Relaxed structures: SnGeS2Se2

A uniaxial stress strained SnGeS2Se2 along [001]. Positive strain is tensile. Indices refer to the conventional cell of the ordered crystal (Pm). On the hexagonal axes of the simpler crystal in which Ge and Sn aren't told apart, [001] is of the type <10-10>. The atoms and the rest of the lattice relaxed, so that the only stress is the imposed one.

SnGeS2Se2 (Pm), +0.8% uniaxial strain along [001], relaxed in PBE+D3(BJ):
{"group": "Pm", "cell": {"a": 5.852, "b": 3.627, "c": 6.359, "beta": 90.06}, "sites": [["Ge", "1a", 0.9959, 0, 0.9998], ["S", "1a", 0.7438, 0, 0.683], ["S", "1b", 0.7549, 0.5, 0.1519], ["Se", "1a", 0.2624, 0, 0.3212], ["Se", "1b", 0.255, 0.5, 0.8439], ["Sn", "1b", 0.988, 0.5, 0.5001]]}

SnGeS2Se2 (Pm), +1.6% uniaxial strain along [001], relaxed in PBE+D3(BJ):
{"group": "Pm", "cell": {"a": 5.83, "b": 3.622, "c": 6.41, "beta": 90.12}, "sites": [["Ge", "1a", 0.9958, 0, 0.0002], ["S", "1a", 0.7432, 0, 0.6824], ["S", "1b", 0.7547, 0.5, 0.1518], ["Se", "1a", 0.2629, 0, 0.3212], ["Se", "1b", 0.2552, 0.5, 0.844], ["Sn", "1b", 0.9881, 0.5, 0.5003]]}

SnGeS2Se2 (Pm), +2.4% uniaxial strain along [001], relaxed in PBE+D3(BJ):
{"group": "Pm", "cell": {"a": 5.809, "b": 3.616, "c": 6.46, "beta": 90.08}, "sites": [["Ge", "1a", 0.9958, 0, 0.0006], ["S", "1a", 0.7427, 0, 0.682], ["S", "1b", 0.7545, 0.5, 0.1519], ["Se", "1a", 0.2633, 0, 0.3209], ["Se", "1b", 0.2554, 0.5, 0.8439], ["Sn", "1b", 0.9882, 0.5, 0.5006]]}

SnGeS2Se2 (Pm), +2.4% uniaxial strain along [001], other dimensions held, relaxed in PBE+D3(BJ):
{"group": "Pm", "cell": {"a": 5.868, "b": 3.635, "c": 6.46, "beta": 90.11}, "sites": [["Ge", "1a", 0.9959, 0, 0.0004], ["S", "1a", 0.7457, 0, 0.682], ["S", "1b", 0.7569, 0.5, 0.1517], ["Se", "1a", 0.2603, 0, 0.3211], ["Se", "1b", 0.253, 0.5, 0.8442], ["Sn", "1b", 0.9882, 0.5, 0.5005]]}
